Relaxed structures: Na3Sn

In Na3Sn, one Sn atom in 8 was replaced by In, Pb or Bi. All runs used one cell of 32 atoms, in which the atoms and the lattice relaxed.

Na3Sn (I4/mmm), relaxed in PBEsol:
{"group": "I4/mmm", "cell": {"a": 4.802, "c": 9.506}, "sites": [["Na", "2b", 0, 0, 0.5], ["Na", "4d", 0, 0.5, 0.25], ["Sn", "2a", 0, 0, 0]]}

In substituting for Sn in Na3Sn (I4/mmm), 1 in 8, relaxed in PBEsol:
{"group": "I4/mmm", "cell": {"a": 9.644, "c": 18.964}, "sites": [["In", "2a", 0, 0, 0], ["Na", "4d", 0, 0.5, 0.25], ["Na", "4e", 0, 0, 0.2483], ["Na", "8h", 0.2459, 0.2459, 0.5], ["Na", "16n", 0, 0.249, 0.3745], ["Na", "16n", 0, 0.2527, 0.1258], ["Sn", "2b", 0, 0, 0.5], ["Sn", "4c", 0, 0.5, 0], ["Sn", "8f", 0.25, 0.25, 0.25]]}

Pb substituting for Sn in Na3Sn (I4/mmm), 1 in 8, relaxed in PBEsol:
{"group": "I4/mmm", "cell": {"a": 9.609, "c": 19.087}, "sites": [["Na", "4d", 0, 0.5, 0.25], ["Na", "4e", 0, 0, 0.2493], ["Na", "8h", 0.2476, 0.2476, 0.5], ["Na", "16n", 0, 0.2495, 0.3746], ["Na", "16n", 0, 0.2516, 0.1258], ["Pb", "2a", 0, 0, 0], ["Sn", "2b", 0, 0, 0.5], ["Sn", "4c", 0, 0.5, 0], ["Sn", "8f", 0.25, 0.25, 0.25]]}

Bi substituting for Sn in Na3Sn (I4/mmm), 1 in 8, relaxed in PBEsol:
{"group": "I4/mmm", "cell": {"a": 9.724, "c": 18.601}, "sites": [["Bi", "2a", 0, 0, 0], ["Na", "4d", 0, 0.5, 0.25], ["Na", "4e", 0, 0, 0.251], ["Na", "8h", 0.2489, 0.2489, 0], ["Na", "16n", 0, 0.2501, 0.3754], ["Na", "16n", 0, 0.2524, 0.1248], ["Sn", "2b", 0, 0, 0.5], ["Sn", "4c", 0, 0.5, 0], ["Sn", "8f", 0.25, 0.25, 0.25]]}
